Relaxed structures: FeMoPSb

In FeMoPSb, every Sb atom was replaced by Pb or Bi. Each began in the structure of FeMoPSb, and the atoms and the lattice relaxed within its symmetry.

FeMoPBi (Pm), held on the lattice of FeMoPSb, spin-polarized, relaxed in PBE:
{"group": "Pm", "cell": {"a": 6.062, "b": 3.313, "c": 6.268, "beta": 90.14}, "sites": [["Bi", "1a", 0.1971, 0, 0.45], ["Bi", "1b", 0.3008, 0.5, 0.9085], ["Fe", "1a", 0.5622, 0, 0.6808], ["Fe", "1a", 0.9586, 0, 0.8181], ["Mo", "1b", 0.5599, 0.5, 0.3063], ["Mo", "1b", 0.9449, 0.5, 0.1869], ["P", "1a", 0.6804, 0, 0.034], ["P", "1b", 0.7961, 0.5, 0.6153]]}
